Rb4Ni6AuSn2 (R-3m)

The starting structure is that of Rb4Au7Sn2 (R-3m), with the Au on one of its sites replaced by Ni.

VASP relaxed the atoms and the lattice in PBE, with PBE PAW potentials (Ni_pv, Rb_sv, Sn_d, Au), a 520 eV cutoff, Gaussian smearing of 0.1 eV and 5×5×5 k-points along the computed cell's own vectors. The spins are collinear and spin–orbit coupling is left out, so no moment has an orbital part. An atom's moment is the part within a sphere round it, so the atoms' moments needn't add up to the cell's. In a test, such moments on V to Ni lay typically 0.2 to 0.4 μB from measured ordered moments. In a test, a search of spin orders like the one below ended with antiparallel spins for three in four known antiferromagnets, and with parallel ones for seven in eight ferromagnets.

Computing times, on virtual CPUs of a shared Intel Xeon server
Method | k-points | Work | Runs | Total CPU time
PBE (VASP) | 5×5×5 | 1 cell of 13 atoms, relaxed | 7 | 9.2 h
A total includes any relaxation, mostly from another method's geometry, and further runs for band edges, spin states, other properties or references, whose cells and meshes can differ.

The PBE formation energy is against the pure elements, each relaxed by the same method, and has no fitted corrections. In a test on known compounds, such values lay typically 0.05 eV per atom from measured enthalpies, and over 0.18 in one case of ten.

Net spin moment of the 13-atom cell: PBE gives 3.23 μB
Formation energy: PBE gives 0.224 eV/atom
Volume: PBE gives 25.42 Å³ per atom

In PBE the state given has parallel spins, and no gap or one of under 0.1 eV. Its spins started with sizes of 1.5 μB on Ni. The crystal was first relaxed from a start with parallel spins, and two other patterns of signs were then tried at that geometry. The first state is the one given. The nearest other had antiparallel spins that cancel, and lay 1 meV per atom of Ni above it. So small a difference leaves the true order open. The relaxation kept the symmetry of the atoms and their starting spins. Any distortions of under 0.02 Å were then averaged out.

As the formation energy is positive, the crystal is unstable against its elements in this method.

The crystal is trigonal, R-3m (No. 166, hexagonal axes), with a = 6.280 Å, c = 29.026 Å. These and the sites are of the conventional cell, and the computed one has 13 atoms.

Element | Site | Position | Spin moment in PBE (μB)
Ni | 18h | 0.1240, 0.2480, 0.0763 | 0.54
Rb | 6c | 0, 0, 0.3136 | 0.00
Rb | 6c | 0, 0, 0.1865 | 0.00
Sn | 6c | 0, 0, 0.4477 | −0.01
Au | 3a | 0, 0, 0 | 0.04